Relaxed structures: SnSi3C2Ge2

One point defect at a time was put into SnSi3C2Ge2: Si vacancy (site 6 of 6); Sn vacancy (site 2 of 2). The perfect cell has 48 atoms. Its lattice was held, and the atoms relaxed.

SnSi3C2Ge2 (P3m1), relaxed in r2SCAN:
{"group": "P3m1", "cell": {"a": 3.606, "c": 24.07}, "sites": [["C", "1b", "1/3", "2/3", 0.267], ["C", "1c", "2/3", "1/3", 0.1647], ["C", "1c", "2/3", "1/3", 0.6649], ["C", "1c", "2/3", "1/3", 0.9238], ["Ge", "1b", "1/3", "2/3", 0.0434], ["Ge", "1b", "1/3", "2/3", 0.5246], ["Ge", "1b", "1/3", "2/3", 0.784], ["Ge", "1c", "2/3", "1/3", 0.387], ["Si", "1b", "1/3", "2/3", 0.1422], ["Si", "1b", "1/3", "2/3", 0.3464], ["Si", "1c", "2/3", "1/3", 0.0026], ["Si", "1c", "2/3", "1/3", 0.2435], ["Si", "1c", "2/3", "1/3", 0.4854], ["Si", "1c", "2/3", "1/3", 0.7437], ["Sn", "1b", "1/3", "2/3", 0.6338], ["Sn", "1b", "1/3", "2/3", 0.8929]]}

SnSi3C2Ge2 (P3m1), relaxed in PBEsol:
{"group": "P3m1", "cell": {"a": 3.591, "c": 24.052}, "sites": [["C", "1b", "1/3", "2/3", 0.7346], ["C", "1c", "2/3", "1/3", 0.0761], ["C", "1c", "2/3", "1/3", 0.3354], ["C", "1c", "2/3", "1/3", 0.8351], ["Ge", "1b", "1/3", "2/3", 0.2154], ["Ge", "1b", "1/3", "2/3", 0.4753], ["Ge", "1b", "1/3", "2/3", 0.9548], ["Ge", "1c", "2/3", "1/3", 0.6137], ["Si", "1b", "1/3", "2/3", 0.6556], ["Si", "1b", "1/3", "2/3", 0.8554], ["Si", "1c", "2/3", "1/3", 0.2566], ["Si", "1c", "2/3", "1/3", 0.5155], ["Si", "1c", "2/3", "1/3", 0.7564], ["Si", "1c", "2/3", "1/3", 0.9973], ["Sn", "1b", "1/3", "2/3", 0.1066], ["Sn", "1b", "1/3", "2/3", 0.3662]]}

A neutral Si vacancy (site 6 of 6) in SnSi3C2Ge2 (P3m1), 48-atom cell, relaxed in r2SCAN:
{"group": "P31m", "cell": {"a": 6.245, "c": 24.07}, "sites": [["C", "1a", 0, 0, 0.0755], ["C", "1a", 0, 0, 0.3347], ["C", "1a", 0, 0, 0.834], ["C", "2b", "1/3", "2/3", 0.0749], ["C", "2b", "1/3", "2/3", 0.3362], ["C", "2b", "1/3", "2/3", 0.8361], ["C", "3c", 0, 0.334, 0.7327], ["Ge", "1a", 0, 0, 0.6128], ["Ge", "2b", "1/3", "2/3", 0.6123], ["Ge", "3c", 0, 0.2725, 0.9591], ["Ge", "3c", 0, 0.3325, 0.4752], ["Ge", "3c", 0, 0.337, 0.2148], ["Si", "1a", 0, 0, 0.2557], ["Si", "1a", 0, 0, 0.5149], ["Si", "1a", 0, 0, 0.7564], ["Si", "2b", "1/3", "2/3", 0.2576], ["Si", "2b", "1/3", "2/3", 0.5143], ["Si", "2b", "1/3", "2/3", 0.7577], ["Si", "2b", "1/3", "2/3", 0.9971], ["Si", "3c", 0, 0.3286, 0.8597], ["Si", "3c", 0, 0.3341, 0.6537], ["Sn", "3c", 0, 0.3253, 0.1042], ["Sn", "3c", 0, 0.3324, 0.366]]}

A neutral Si vacancy (site 6 of 6) in SnSi3C2Ge2 (P3m1), 48-atom cell, relaxed in PBEsol:
{"group": "P31m", "cell": {"a": 6.219, "c": 24.052}, "sites": [["C", "1a", 0, 0, 0.0731], ["C", "1a", 0, 0, 0.3346], ["C", "1a", 0, 0, 0.8345], ["C", "2b", "1/3", "2/3", 0.0742], ["C", "2b", "1/3", "2/3", 0.3361], ["C", "2b", "1/3", "2/3", 0.8368], ["C", "3c", 0, 0.6653, 0.7342], ["Ge", "1a", 0, 0, 0.6137], ["Ge", "2b", "1/3", "2/3", 0.6128], ["Ge", "3c", 0, 0.6631, 0.2135], ["Ge", "3c", 0, 0.6678, 0.4749], ["Ge", "3c", 0, 0.7328, 0.9592], ["Si", "1a", 0, 0, 0.2557], ["Si", "1a", 0, 0, 0.5157], ["Si", "1a", 0, 0, 0.7569], ["Si", "2b", "1/3", "2/3", 0.2576], ["Si", "2b", "1/3", "2/3", 0.5148], ["Si", "2b", "1/3", "2/3", 0.7583], ["Si", "2b", "1/3", "2/3", 0.996], ["Si", "3c", 0, 0.6655, 0.6553], ["Si", "3c", 0, 0.6712, 0.8596], ["Sn", "3c", 0, 0.6677, 0.3658], ["Sn", "3c", 0, 0.6745, 0.1027]]}

A neutral Sn vacancy (site 2 of 2) in SnSi3C2Ge2 (P3m1), 48-atom cell, relaxed in r2SCAN:
{"group": "P31m", "cell": {"a": 6.245, "c": 24.07}, "sites": [["C", "1a", 0, 0, 0.7359], ["C", "2b", "1/3", "2/3", 0.7323], ["C", "3c", 0, 0.6644, 0.8361], ["C", "3c", 0, 0.6664, 0.0787], ["C", "3c", 0, 0.6834, 0.3406], ["Ge", "1a", 0, 0, 0.2188], ["Ge", "1a", 0, 0, 0.3773], ["Ge", "1a", 0, 0, 0.9582], ["Ge", "2b", "1/3", "2/3", 0.2207], ["Ge", "2b", "1/3", "2/3", 0.4826], ["Ge", "2b", "1/3", "2/3", 0.9584], ["Ge", "3c", 0, 0.674, 0.6099], ["Si", "1a", 0, 0, 0.6571], ["Si", "1a", 0, 0, 0.8589], ["Si", "2b", "1/3", "2/3", 0.6519], ["Si", "2b", "1/3", "2/3", 0.8593], ["Si", "3c", 0, 0.6665, 0.0003], ["Si", "3c", 0, 0.6667, 0.7569], ["Si", "3c", 0, 0.6708, 0.2636], ["Si", "3c", 0, 0.7537, 0.511], ["Sn", "1a", 0, 0, 0.1101], ["Sn", "2b", "1/3", "2/3", 0.1111], ["Sn", "2b", "1/3", "2/3", 0.3719]]}

A neutral Sn vacancy (site 2 of 2) in SnSi3C2Ge2 (P3m1), 48-atom cell, relaxed in PBEsol:
{"group": "P31m", "cell": {"a": 6.219, "c": 24.052}, "sites": [["C", "1a", 0, 0, 0.7368], ["C", "2b", "1/3", "2/3", 0.7329], ["C", "3c", 0, 0.3148, 0.3421], ["C", "3c", 0, 0.3338, 0.0789], ["C", "3c", 0, 0.3361, 0.8357], ["Ge", "1a", 0, 0, 0.2186], ["Ge", "1a", 0, 0, 0.3789], ["Ge", "1a", 0, 0, 0.9568], ["Ge", "2b", "1/3", "2/3", 0.2212], ["Ge", "2b", "1/3", "2/3", 0.4837], ["Ge", "2b", "1/3", "2/3", 0.9571], ["Ge", "3c", 0, 0.3258, 0.6086], ["Si", "1a", 0, 0, 0.6579], ["Si", "1a", 0, 0, 0.8567], ["Si", "2b", "1/3", "2/3", 0.6527], ["Si", "2b", "1/3", "2/3", 0.8575], ["Si", "3c", 0, 0.2416, 0.5092], ["Si", "3c", 0, 0.328, 0.265], ["Si", "3c", 0, 0.3334, 0.0004], ["Si", "3c", 0, 0.3339, 0.7564], ["Sn", "1a", 0, 0, 0.1099], ["Sn", "2b", "1/3", "2/3", 0.1113], ["Sn", "2b", "1/3", "2/3", 0.3732]]}
